Relaxed structures: Si7Ge4Sn3

Biaxial strain was applied to Si7Ge4Sn3 in the (010) plane. Positive strain is tensile. Indices refer to the conventional cell of the ordered crystal (Cm). The atoms and the rest of the lattice relaxed, so that the only stress is the imposed one.

Si7Ge4Sn3 (Cm), relaxed in optB88-vdW (CP2K):
{"group": "Cm", "cell": {"a": 17.959, "b": 4.108, "c": 10.08, "beta": 112.38}, "sites": [["Ge", "2a", 0.0031, 0, 0.4932], ["Ge", "2a", 0.0568, 0.5, 0.9698], ["Ge", "2a", 0.4185, 0, 0.78], ["Ge", "2a", 0.4342, 0, 0.5405], ["Si", "2a", 0.0016, 0, 0.2457], ["Si", "2a", 0.0658, 0.5, 0.2167], ["Si", "2a", 0.1428, 0, 0.6687], ["Si", "2a", 0.2129, 0.5, 0.6566], ["Si", "2a", 0.2969, 0, 0.3678], ["Si", "2a", 0.3516, 0.5, 0.8173], ["Si", "2a", 0.3698, 0.5, 0.0645], ["Sn", "2a", 0.1329, 0, 0.9201], ["Sn", "2a", 0.2176, 0.5, 0.3992], ["Sn", "2a", 0.2956, 0, 0.1099]]}

Si7Ge4Sn3 (Cm), +1.2% biaxial strain in the (010) plane, relaxed in PBE (VASP):
{"group": "Cm", "cell": {"a": 18.11, "b": 4.073, "c": 10.158, "beta": 112.32}, "sites": [["Ge", "2a", 0.0031, 0, 0.4936], ["Ge", "2a", 0.0565, 0.5, 0.9696], ["Ge", "2a", 0.4192, 0, 0.7801], ["Ge", "2a", 0.4338, 0, 0.5405], ["Si", "2a", 0.0013, 0, 0.2465], ["Si", "2a", 0.0659, 0.5, 0.2158], ["Si", "2a", 0.1423, 0, 0.6685], ["Si", "2a", 0.2133, 0.5, 0.6562], ["Si", "2a", 0.2972, 0, 0.3679], ["Si", "2a", 0.3518, 0.5, 0.8174], ["Si", "2a", 0.37, 0.5, 0.0645], ["Sn", "2a", 0.1334, 0, 0.9199], ["Sn", "2a", 0.2169, 0.5, 0.3988], ["Sn", "2a", 0.2953, 0, 0.1105]]}

Si7Ge4Sn3 (Cm), +1.2% biaxial strain in the (010) plane, relaxed in optB88-vdW (CP2K):
{"group": "Cm", "cell": {"a": 18.175, "b": 4.089, "c": 10.201, "beta": 112.37}, "sites": [["Ge", "2a", 0.0034, 0, 0.4931], ["Ge", "2a", 0.0567, 0.5, 0.9696], ["Ge", "2a", 0.4189, 0, 0.7804], ["Ge", "2a", 0.4336, 0, 0.5402], ["Si", "2a", 0.0012, 0, 0.2452], ["Si", "2a", 0.0659, 0.5, 0.2159], ["Si", "2a", 0.1427, 0, 0.6689], ["Si", "2a", 0.2133, 0.5, 0.6565], ["Si", "2a", 0.297, 0, 0.3677], ["Si", "2a", 0.3515, 0.5, 0.8181], ["Si", "2a", 0.3699, 0.5, 0.0647], ["Sn", "2a", 0.1334, 0, 0.9199], ["Sn", "2a", 0.2172, 0.5, 0.3993], ["Sn", "2a", 0.2953, 0, 0.1105]]}

Si7Ge4Sn3 (Cm), +2.4% biaxial strain in the (010) plane, relaxed in PBE (VASP):
{"group": "Cm", "cell": {"a": 18.325, "b": 4.054, "c": 10.278, "beta": 112.32}, "sites": [["Ge", "2a", 0.0034, 0, 0.4936], ["Ge", "2a", 0.0564, 0.5, 0.9694], ["Ge", "2a", 0.4196, 0, 0.7805], ["Ge", "2a", 0.4332, 0, 0.5402], ["Si", "2a", 0.001, 0, 0.2461], ["Si", "2a", 0.066, 0.5, 0.215], ["Si", "2a", 0.1423, 0, 0.6688], ["Si", "2a", 0.2136, 0.5, 0.656], ["Si", "2a", 0.2972, 0, 0.3677], ["Si", "2a", 0.3518, 0.5, 0.8183], ["Si", "2a", 0.3701, 0.5, 0.0647], ["Sn", "2a", 0.134, 0, 0.9198], ["Sn", "2a", 0.2165, 0.5, 0.3989], ["Sn", "2a", 0.295, 0, 0.1111]]}

Si7Ge4Sn3 (Cm), +2.4% biaxial strain in the (010) plane, relaxed in optB88-vdW (CP2K):
{"group": "Cm", "cell": {"a": 18.39, "b": 4.073, "c": 10.322, "beta": 112.37}, "sites": [["Ge", "2a", 0.0036, 0, 0.4931], ["Ge", "2a", 0.0567, 0.5, 0.9694], ["Ge", "2a", 0.4193, 0, 0.7809], ["Ge", "2a", 0.4331, 0, 0.5399], ["Si", "2a", 0.0009, 0, 0.2447], ["Si", "2a", 0.066, 0.5, 0.2151], ["Si", "2a", 0.1426, 0, 0.6691], ["Si", "2a", 0.2137, 0.5, 0.6563], ["Si", "2a", 0.297, 0, 0.3675], ["Si", "2a", 0.3514, 0.5, 0.8189], ["Si", "2a", 0.37, 0.5, 0.0649], ["Sn", "2a", 0.1338, 0, 0.9196], ["Sn", "2a", 0.2168, 0.5, 0.3994], ["Sn", "2a", 0.2951, 0, 0.1111]]}

Si7Ge4Sn3 (Cm), +3.6% biaxial strain in the (010) plane, relaxed in PBE (VASP):
{"group": "Cm", "cell": {"a": 18.54, "b": 4.034, "c": 10.399, "beta": 112.32}, "sites": [["Ge", "2a", 0.0036, 0, 0.4934], ["Ge", "2a", 0.0562, 0.5, 0.9693], ["Ge", "2a", 0.42, 0, 0.781], ["Ge", "2a", 0.4327, 0, 0.5399], ["Si", "2a", 0.0006, 0, 0.2456], ["Si", "2a", 0.0661, 0.5, 0.2142], ["Si", "2a", 0.1422, 0, 0.6688], ["Si", "2a", 0.214, 0.5, 0.6559], ["Si", "2a", 0.2974, 0, 0.3677], ["Si", "2a", 0.3516, 0.5, 0.8191], ["Si", "2a", 0.3703, 0.5, 0.0648], ["Sn", "2a", 0.1346, 0, 0.9195], ["Sn", "2a", 0.2161, 0.5, 0.399], ["Sn", "2a", 0.2947, 0, 0.1118]]}

Si7Ge4Sn3 (Cm), +3.6% biaxial strain in the (010) plane, relaxed in optB88-vdW (CP2K):
{"group": "Cm", "cell": {"a": 18.606, "b": 4.058, "c": 10.443, "beta": 112.37}, "sites": [["Ge", "2a", 0.0038, 0, 0.493], ["Ge", "2a", 0.0566, 0.5, 0.9693], ["Ge", "2a", 0.4195, 0, 0.7813], ["Ge", "2a", 0.4326, 0, 0.5396], ["Si", "2a", 0.0006, 0, 0.2442], ["Si", "2a", 0.066, 0.5, 0.2144], ["Si", "2a", 0.1426, 0, 0.6693], ["Si", "2a", 0.214, 0.5, 0.6562], ["Si", "2a", 0.2971, 0, 0.3674], ["Si", "2a", 0.3513, 0.5, 0.8196], ["Si", "2a", 0.3701, 0.5, 0.065], ["Sn", "2a", 0.1343, 0, 0.9194], ["Sn", "2a", 0.2166, 0.5, 0.3995], ["Sn", "2a", 0.295, 0, 0.1116]]}

Si7Ge4Sn3 (Cm), +3.6% biaxial strain in the (010) plane, other dimensions held, relaxed in PBE (VASP):
{"group": "Cm", "cell": {"a": 18.54, "b": 4.094, "c": 10.399, "beta": 112.32}, "sites": [["Ge", "2a", 0.0034, 0, 0.4935], ["Ge", "2a", 0.0568, 0.5, 0.9691], ["Ge", "2a", 0.4197, 0, 0.7813], ["Ge", "2a", 0.4328, 0, 0.5397], ["Si", "2a", 0.0008, 0, 0.2454], ["Si", "2a", 0.0658, 0.5, 0.2142], ["Si", "2a", 0.1424, 0, 0.669], ["Si", "2a", 0.2138, 0.5, 0.6559], ["Si", "2a", 0.297, 0, 0.3676], ["Si", "2a", 0.3518, 0.5, 0.819], ["Si", "2a", 0.3699, 0.5, 0.0651], ["Sn", "2a", 0.1342, 0, 0.9198], ["Sn", "2a", 0.2164, 0.5, 0.3988], ["Sn", "2a", 0.2952, 0, 0.1115]]}

Si7Ge4Sn3 (Cm), +3.6% biaxial strain in the (010) plane, other dimensions held, relaxed in optB88-vdW (CP2K):
{"group": "Cm", "cell": {"a": 18.606, "b": 4.108, "c": 10.443, "beta": 112.37}, "sites": [["Ge", "2a", 0.0036, 0, 0.493], ["Ge", "2a", 0.0569, 0.5, 0.9692], ["Ge", "2a", 0.4194, 0, 0.7815], ["Ge", "2a", 0.4327, 0, 0.5394], ["Si", "2a", 0.0008, 0, 0.2441], ["Si", "2a", 0.0658, 0.5, 0.2144], ["Si", "2a", 0.1428, 0, 0.6693], ["Si", "2a", 0.2138, 0.5, 0.6563], ["Si", "2a", 0.2968, 0, 0.3674], ["Si", "2a", 0.3514, 0.5, 0.8196], ["Si", "2a", 0.3698, 0.5, 0.0653], ["Sn", "2a", 0.134, 0, 0.9196], ["Sn", "2a", 0.2168, 0.5, 0.3993], ["Sn", "2a", 0.2953, 0, 0.1115]]}
